Relaxed structures: Sc4Te4Se

In Sc4Te4Se, one Te atom in 12 (5-fold site) was replaced by P, Br or I. All runs used one cell of 27 atoms, in which the atoms and the lattice relaxed.

Sc4Te4Se (C2/m), relaxed in PBEsol:
{"group": "C2/m", "cell": {"a": 13.321, "b": 3.981, "c": 9.836, "beta": 120.09}, "sites": [["Sc", "4i", 0.0926, 0.5, 0.9096], ["Sc", "4i", 0.1916, 0, 0.2935], ["Se", "2a", 0, 0, 0], ["Te", "4i", 0.0959, 0.5, 0.4054], ["Te", "4i", 0.192, 0, 0.7929]]}

Sc4Te4Se (C2/m), relaxed in HSE06:
{"group": "C2/m", "cell": {"a": 13.482, "b": 4.036, "c": 9.969, "beta": 120.09}, "sites": [["Sc", "4i", 0.0905, 0.5, 0.9091], ["Sc", "4i", 0.1937, 0, 0.2941], ["Se", "2a", 0, 0, 0], ["Te", "4i", 0.0982, 0.5, 0.4022], ["Te", "4i", 0.1945, 0, 0.7976]]}

P substituting for Te (5-fold site) in Sc4Te4Se (C2/m), 1 in 12, relaxed in r2SCAN:
27
Lattice="-6.7193 -6.0632 -0.0213 -6.7193 6.0632 -0.0213 4.9619 0 -8.6297" pbc="T T T"
Sc -3.533 4.042 -7.952
Sc -3.447 -4.046 -7.863
Sc -3.447 0.004 -7.863
Te -5.392 -2.021 -6.922
Te 1.338 0.01 -6.887
Te -5.382 2.011 -6.909
Sc -0.612 -2.021 -6.094
Sc -7.347 0 -6.091
Sc -0.628 2.021 -6.069
Te -2.46 -4.024 -5.179
Te -2.46 -0.018 -5.179
Te -2.461 4.042 -5.206
Te -6.111 -4.131 -3.464
Te -6.111 0.089 -3.464
Te -6.066 4.042 -3.492
Sc -7.832 -2.021 -2.621
Sc -1.319 -0.178 -2.456
Sc -8.039 2.199 -2.478
Te -9.816 -0.018 -1.784
Te -3.097 2.039 -1.763
P -2.993 -2.021 -1.627
Sc -4.762 -3.809 -0.927
Sc -4.762 -0.233 -0.927
Sc -5.061 4.042 -0.824
Se -6.687 -2.021 -0.051
Se -6.694 -6.035 -0.021
Se -6.694 1.992 -0.021

P substituting for Te (5-fold site) in Sc4Te4Se (C2/m), 1 in 12, relaxed in PBEsol:
27
Lattice="-6.6001 -5.9523 -0.028 -6.6001 5.9523 -0.028 4.8648 0 -8.4689" pbc="T T T"
Sc -3.466 3.968 -7.825
Sc -3.409 -3.97 -7.742
Sc -3.409 0.002 -7.742
Te -5.294 -1.984 -6.753
Te 1.325 0.005 -6.711
Te -5.275 1.979 -6.739
Sc -0.637 -1.984 -5.998
Sc -7.25 0.007 -5.998
Sc -0.65 1.977 -5.97
Te -2.482 -3.946 -5.059
Te -2.482 -0.022 -5.059
Te -2.477 3.968 -5.086
Te -5.906 3.968 -3.465
Te -5.949 -4.066 -3.439
Te -5.949 0.098 -3.439
Sc -7.659 -1.984 -2.574
Sc -1.273 -0.169 -2.419
Sc -7.873 2.153 -2.447
Te -9.652 -0.022 -1.812
Te -3.052 2.006 -1.784
P -2.961 -1.984 -1.629
Sc -4.698 -3.771 -0.88
Sc -4.698 -0.197 -0.88
Sc -4.958 3.968 -0.795
Se -6.574 -1.984 -0.057
Se -6.559 -5.905 -0.04
Se -6.559 1.937 -0.04

P substituting for Te (5-fold site) in Sc4Te4Se (C2/m), 1 in 12, relaxed in HSE06:
27
Lattice="-6.6869 -6.0342 -0.0217 -6.6869 6.0342 -0.0217 4.9373 0 -8.5893" pbc="T T T"
Sc -3.52 4.023 -7.926
Sc -3.428 -4.02 -7.837
Sc -3.428 -0.002 -7.837
Te -5.365 -2.011 -6.88
Te -5.347 1.998 -6.862
Te 1.34 0.013 -6.84
Sc -0.612 -2.011 -6.071
Sc -7.319 0.004 -6.063
Sc -0.632 2.007 -6.042
Te -2.46 -4.001 -5.156
Te -2.46 -0.022 -5.156
Te -2.462 4.023 -5.184
Te -6.025 4.023 -3.48
Te -6.079 -4.12 -3.447
Te -6.079 0.098 -3.447
Sc -7.789 -2.011 -2.612
Sc -8 2.195 -2.461
Sc -1.313 -0.184 -2.44
Te -9.772 -0.023 -1.788
Te -3.085 2.034 -1.766
P -2.984 -2.011 -1.632
Sc -4.737 -3.788 -0.91
Sc -4.737 -0.234 -0.91
Sc -5.035 4.023 -0.817
Se -6.658 -2.011 -0.052
Se -6.655 -6 -0.021
Se -6.655 1.978 -0.021

Br substituting for Te (5-fold site) in Sc4Te4Se (C2/m), 1 in 12, relaxed in r2SCAN:
27
Lattice="-6.7786 -6.0745 -0.0039 -6.7786 6.0745 -0.0039 5.0281 0 -8.6307" pbc="T T T"
Se 4.993 -0.03 -8.629
Se -1.785 2.055 -8.633
Sc -3.435 -4.06 -7.84
Sc -3.435 0.01 -7.84
Sc -3.395 4.05 -7.798
Te -5.406 -2.025 -6.903
Te 1.354 -0.013 -6.942
Te -5.425 2.038 -6.946
Sc -0.61 -2.025 -6.091
Sc -7.391 -0.003 -6.116
Sc -0.613 2.028 -6.112
Te -2.436 -4.047 -5.144
Te -2.436 -0.003 -5.144
Te -2.44 4.05 -5.143
Te -6.054 -4.015 -3.496
Te -6.054 -0.034 -3.496
Te -6.113 4.05 -3.475
Sc -1.089 0.064 -2.557
Sc -7.868 1.96 -2.561
Sc -7.929 -2.025 -2.543
Te -9.902 0.023 -1.747
Te -3.123 2.001 -1.743
Br -3.014 -2.025 -1.641
Sc -5.192 -4.152 -0.791
Sc -5.192 0.102 -0.791
Sc -5.098 4.05 -0.794
Se -6.763 -2.025 -0.014

Br substituting for Te (5-fold site) in Sc4Te4Se (C2/m), 1 in 12, relaxed in PBEsol:
27
Lattice="-6.6608 -5.9535 -0.0029 -6.6608 5.9535 -0.0029 4.9418 0 -8.4816" pbc="T T T"
Sc -3.391 -3.975 -7.722
Sc -3.391 0.006 -7.722
Sc -3.356 3.969 -7.685
Te 1.349 -0.009 -6.764
Te -5.312 1.994 -6.767
Te -5.296 -1.984 -6.732
Sc -0.628 -1.984 -5.994
Sc -7.287 -0.008 -6.014
Sc -0.626 1.992 -6.011
Te -2.45 -3.97 -5.027
Te -2.45 0.001 -5.027
Te -2.455 3.969 -5.028
Te -5.901 -3.946 -3.462
Te -5.901 -0.023 -3.462
Te -5.949 3.969 -3.445
Sc -7.761 -1.984 -2.488
Sc -1.058 0.049 -2.508
Sc -7.719 1.935 -2.511
Te -9.744 0.017 -1.764
Te -3.083 1.967 -1.761
Br -3.002 -1.984 -1.638
Sc -5.058 -4.04 -0.769
Sc -5.058 0.071 -0.769
Sc -4.997 3.969 -0.765
Se -6.646 -1.984 -0.011
Se -0.025 -0.017 -0.003
Se -6.686 2.002 -0.006

Br substituting for Te (5-fold site) in Sc4Te4Se (C2/m), 1 in 12, relaxed in HSE06:
27
Lattice="-6.7575 -6.0417 0.0015 -6.7575 6.0417 0.0015 5.0193 0 -8.5903" pbc="T T T"
Se -1.778 2.048 -8.582
Se -1.778 6.007 -8.582
Sc -3.41 -4.042 -7.803
Sc -3.41 0.014 -7.803
Sc -3.363 4.028 -7.769
Te -5.378 -2.014 -6.856
Te 1.354 -0.016 -6.908
Te -5.403 2.03 -6.907
Sc -0.606 -2.014 -6.051
Sc -7.371 -0.004 -6.088
Sc -0.614 2.018 -6.089
Te -2.432 -4.026 -5.111
Te -2.432 -0.002 -5.111
Te -2.437 4.028 -5.109
Te -6.024 -3.994 -3.481
Te -6.024 -0.033 -3.481
Te -6.076 4.028 -3.455
Sc -7.897 -2.014 -2.535
Sc -1.074 0.06 -2.529
Sc -7.832 1.954 -2.527
Te -9.871 0.022 -1.734
Te -3.113 1.992 -1.736
Br -2.995 -2.014 -1.638
Sc -5.192 -4.144 -0.779
Sc -5.192 0.116 -0.779
Sc -5.096 4.028 -0.772
Se -6.74 -2.014 -0.01

I substituting for Te (5-fold site) in Sc4Te4Se (C2/m), 1 in 12, relaxed in r2SCAN:
27
Lattice="-6.8062 -6.1003 0.0036 -6.8062 6.1003 0.0036 5.0582 0 -8.6537" pbc="T T T"
Se -1.741 -2.033 -8.648
Se -1.79 2.076 -8.641
Se -1.79 6.057 -8.641
Sc -3.44 -4.08 -7.851
Sc -3.44 0.013 -7.851
Sc -3.39 4.067 -7.774
Te 1.365 -0.008 -6.953
Te -5.414 -2.033 -6.914
Te -5.442 2.041 -6.949
Sc -0.594 -2.033 -6.101
Sc -7.407 -0.006 -6.126
Sc -0.601 2.04 -6.13
Te -2.417 -4.073 -5.164
Te -2.417 0.006 -5.164
Te -2.423 4.067 -5.137
Te -6.071 -4.013 -3.498
Te -6.071 -0.054 -3.498
Te -6.146 4.067 -3.463
Sc -1.06 0.109 -2.569
Sc -7.866 1.924 -2.566
Sc -7.962 -2.033 -2.524
I -3.121 -2.033 -1.735
Te -9.94 0.017 -1.734
Te -3.134 2.016 -1.737
Sc -5.235 -4.186 -0.775
Sc -5.235 0.119 -0.775
Sc -5.112 4.067 -0.788

I substituting for Te (5-fold site) in Sc4Te4Se (C2/m), 1 in 12, relaxed in PBEsol:
27
Lattice="-6.6898 -5.978 0.0034 -6.6898 5.978 0.0034 4.9714 0 -8.501" pbc="T T T"
Se -1.709 -1.993 -8.494
Se -1.756 2.028 -8.492
Se -1.756 5.942 -8.492
Sc -3.395 -3.993 -7.73
Sc -3.395 0.008 -7.73
Sc -3.36 3.985 -7.657
Te 1.357 -0.004 -6.776
Te -5.333 1.996 -6.773
Te -5.307 -1.993 -6.744
Sc -0.615 -1.993 -6.002
Sc -7.305 -0.011 -6.021
Sc -0.615 2.004 -6.024
Te -2.434 -3.995 -5.044
Te -2.434 0.01 -5.044
Te -2.441 3.985 -5.02
Te -5.916 -3.936 -3.464
Te -5.916 -0.049 -3.464
Te -5.983 3.985 -3.434
Sc -7.799 -1.993 -2.468
Sc -1.026 0.098 -2.521
Sc -7.716 1.895 -2.518
Te -9.785 0.016 -1.751
Te -3.096 1.977 -1.754
I -3.084 -1.993 -1.743
Sc -5.111 -4.083 -0.75
Sc -5.111 0.098 -0.75
Sc -5.011 3.985 -0.761

I substituting for Te (5-fold site) in Sc4Te4Se (C2/m), 1 in 12, relaxed in HSE06:
27
Lattice="-6.7812 -6.0664 0.0083 -6.7812 6.0664 0.0083 5.0455 0 -8.6124" pbc="T T T"
Se -1.727 -2.022 -8.602
Se -1.781 2.068 -8.59
Se -1.781 6.02 -8.59
Sc -3.415 -4.063 -7.814
Sc -3.415 0.019 -7.814
Sc -3.355 4.044 -7.747
Te -5.385 -2.022 -6.868
Te 1.364 -0.012 -6.919
Te -5.417 2.034 -6.911
Sc -0.589 -2.022 -6.061
Sc -7.383 -0.005 -6.098
Sc -0.602 2.028 -6.107
Te -2.413 -4.049 -5.131
Te -2.413 0.005 -5.131
Te -2.418 4.044 -5.103
Te -6.037 -3.989 -3.484
Te -6.037 -0.055 -3.484
Te -6.109 4.044 -3.442
Sc -7.925 -2.022 -2.516
Sc -1.045 0.107 -2.537
Sc -7.826 1.915 -2.529
I -3.112 -2.022 -1.727
Te -9.904 0.017 -1.723
Te -3.123 2.005 -1.731
Sc -5.229 -4.174 -0.766
Sc -5.229 0.13 -0.766
Sc -5.105 4.044 -0.769
